Tetragonal Ce2Co2SiGeH2 from first principles

This crystal was built from CeCoGeH (P4/nmm) by making a 1 + 1 superlattice of Ge and Si (100) planes.

How was it computed?
VASP relaxed the cell in r2SCAN, with PBE PAW potentials (H, Si, Co, Ge_d, Ce), a 520 eV cutoff, Gaussian smearing of 0.1 eV. That geometry also served for SCAN (GPAW). A copy was also relaxed with PBEsol (GPAW) and the machine-learned potential MACE-MPA-0.

Computing times, on virtual CPUs of a shared Intel Xeon server
Method | k-points | One run
r2SCAN (VASP) | 9×9×5 | not given
r2SCAN (GPAW) | 9×9×5 | 3.8 min on 8 CPUs
PBEsol (GPAW) | 9×9×5 | 2.4 min on 4 CPUs
SCAN (GPAW) | 9×9×5 | 13 min on 2 CPUs
MACE-MPA-0 | n/a | under 1 s on 1 CPU
One run is the wall time to compute the 8-atom cell from scratch, at fixed geometry with those k-points, plus any analysis of its bands, orbitals and charges, which differs between methods.

The properties listed below are for a state with no moment on Co. The density of states is a broadened average over interpolated bands, and can be 20% or more from the value at the Fermi level itself.

What does the calculation predict?
Property | Method and value
Formation energy (eV/atom) | r2SCAN gives −0.656, PBEsol gives −0.691, MACE-MPA-0 gives −0.696
Volume per atom (Å³) | r2SCAN gives 14.42, PBEsol gives 13.96, MACE-MPA-0 gives 14.48
Bulk modulus (GPa) | MACE-MPA-0 gives 95
Density of states within 0.4 eV of E_F (states/eV per atom) | SCAN gives 2.50

It has no band gap in r2SCAN. The hybrid HSE06 in the program VASP has no result, as it failed a test of convergence.

What is known of its stability?
At 0 K, MACE-MPA-0 finds no imaginary vibration in a supercell of 32 atoms.

Where are the atoms?
The crystal is tetragonal (P4mm). Its primitive cell in fractional coordinates:
a, b, c = 3.924, 3.924, 7.496 Å; α, β, γ = 90°, 90°, 90°
H 0 0 0.5002
H 0.5 0.5 0.5002
Co 0 0 0.9938
Co 0.5 0.5 0.9938
Si 0 0.5 0.8418
Ge 0.5 0 0.1657
Ce 0 0.5 0.3251
Ce 0.5 0 0.6793